Relaxed structures: ZrSSe

In ZrSSe, every Zr atom was replaced by Ti, Sn or Hf. Each began in the structure of ZrSSe, and the atoms and the lattice relaxed within its symmetry.

SnSSe (P3m1), held on the lattice of ZrSSe, relaxed in PBE+D3(BJ) (VASP):
{"group": "P3m1", "cell": {"a": 3.686, "c": 5.885}, "sites": [["S", "1a", 0, 0, 0.7399], ["Se", "1c", "2/3", "1/3", 0.2685], ["Sn", "1b", "1/3", "2/3", 0.9916]]}
